Relaxed structures: GaAl2As3

In GaAl2As3 at 6 GPa, every Al atom was replaced by Sc, Y or In. Each began in the structure of GaAl2As3, and the atoms and the lattice relaxed at 6 GPa within its symmetry.

GaAl2As3 (Cmcm), at 6 GPa, relaxed in MS2 (GPAW):
{"group": "Cmcm", "cell": {"a": 4.089, "b": 22.045, "c": 5.467}, "sites": [["Al", "4c", 0, 0.2233, 0.25], ["Al", "4c", 0, 0.4424, 0.75], ["As", "4c", 0, 0.1142, 0.25], ["As", "4c", 0, 0.2196, 0.75], ["As", "4c", 0, 0.4481, 0.25], ["Ga", "4c", 0, 0.1099, 0.75]]}

GaAl2As3 (Cmcm), at 6 GPa, relaxed in AM05 (SIESTA):
{"group": "Cmcm", "cell": {"a": 4.019, "b": 22.974, "c": 5.341}, "sites": [["Al", "4c", 0, 0.2241, 0.25], ["Al", "4c", 0, 0.4418, 0.75], ["As", "4c", 0, 0.1172, 0.25], ["As", "4c", 0, 0.2165, 0.75], ["As", "4c", 0, 0.4511, 0.25], ["Ga", "4c", 0, 0.1091, 0.75]]}

GaY2As3 (Cmcm), at 6 GPa, relaxed in PBE (GPAW):
{"group": "Cmcm", "cell": {"a": 4.308, "b": 25.193, "c": 5.666}, "sites": [["As", "4c", 0, 0.1157, 0.25], ["As", "4c", 0, 0.2089, 0.75], ["As", "4c", 0, 0.4409, 0.25], ["Ga", "4c", 0, 0.1107, 0.75], ["Y", "4c", 0, 0.2225, 0.25], ["Y", "4c", 0, 0.4473, 0.75]]}

GaY2As3 (Cmcm), at 6 GPa, relaxed in AM05 (SIESTA):
{"group": "Cmcm", "cell": {"a": 4.247, "b": 25.107, "c": 5.615}, "sites": [["As", "4c", 0, 0.1162, 0.25], ["As", "4c", 0, 0.2084, 0.75], ["As", "4c", 0, 0.4416, 0.25], ["Ga", "4c", 0, 0.1105, 0.75], ["Y", "4c", 0, 0.2226, 0.25], ["Y", "4c", 0, 0.4472, 0.75]]}

GaIn2As3 (Cmcm), at 6 GPa, relaxed in PBE (GPAW):
{"group": "Cmcm", "cell": {"a": 5.5, "b": 16.463, "c": 5.486}, "sites": [["As", "4c", 0, 0.0781, 0.75], ["As", "4c", 0, 0.238, 0.25], ["As", "4c", 0, 0.4176, 0.75], ["Ga", "4c", 0, 0.0794, 0.25], ["In", "4c", 0, 0.2485, 0.75], ["In", "4c", 0, 0.4117, 0.25]]}

GaIn2As3 (Cmcm), at 6 GPa, relaxed in MS2 (GPAW):
{"group": "Cmcm", "cell": {"a": 5.422, "b": 16.233, "c": 5.414}, "sites": [["As", "4c", 0, 0.079, 0.75], ["As", "4c", 0, 0.2369, 0.25], ["As", "4c", 0, 0.4188, 0.75], ["Ga", "4c", 0, 0.0783, 0.25], ["In", "4c", 0, 0.2495, 0.75], ["In", "4c", 0, 0.4102, 0.25]]}

GaIn2As3 (Cmcm), at 6 GPa, relaxed in AM05 (SIESTA):
{"group": "Cmcm", "cell": {"a": 5.465, "b": 16.373, "c": 5.441}, "sites": [["As", "4c", 0, 0.0805, 0.75], ["As", "4c", 0, 0.2342, 0.25], ["As", "4c", 0, 0.4215, 0.75], ["Ga", "4c", 0, 0.0759, 0.25], ["In", "4c", 0, 0.2521, 0.75], ["In", "4c", 0, 0.4068, 0.25]]}
